Relaxed structures: SnSe2

Films of SnSe2 with (110) faces were cut to different thicknesses. Each has the bulk's composition, and bare surfaces. The in-plane lattice was held at the bulk's, and all atoms relaxed.

The (110) surface of SnSe2 (I-42d), 8.2 Å film, relaxed in PBEsol (VASP):
12
Lattice="6.7758 0.0002 0 -1.8347 6.5227 0 0 0 19.3719" pbc="T T F"
Se 4.743 4.32 5.997
Se 2.098 0.839 6.715
Sn 3.007 3.197 7.107
Se 5.686 0.825 8.436
Se 1.186 3.928 8.724
Sn 1.491 6.462 8.762
Se 4.574 3.928 10.648
Sn 4.879 6.462 10.61
Se 2.298 0.824 10.936
Sn -0.381 3.196 12.265
Se 5.486 0.839 12.656
Se 1.355 4.319 13.375

The (110) surface of SnSe2 (I-42d), 10.2 Å film, relaxed in PBEsol (VASP):
15
Lattice="6.7758 0.0002 0 -1.8347 6.5227 0 0 0 21.4175" pbc="T T F"
Se 4.874 4.354 6.157
Se 2.145 0.88 6.755
Sn 3.058 3.243 7.148
Se 5.664 0.954 8.562
Se 1.16 3.944 8.669
Sn 1.497 6.468 8.801
Se 4.815 4.034 10.399
Sn 6.72 0.042 10.709
Se 2.362 0.795 11.019
Sn -0.88 3.33 12.616
Se 1.458 4.338 12.748
Se 5.556 0.812 12.856
Sn 2.647 2.701 14.269
Se 4.675 4.22 14.663
Se 2.069 0.652 15.261
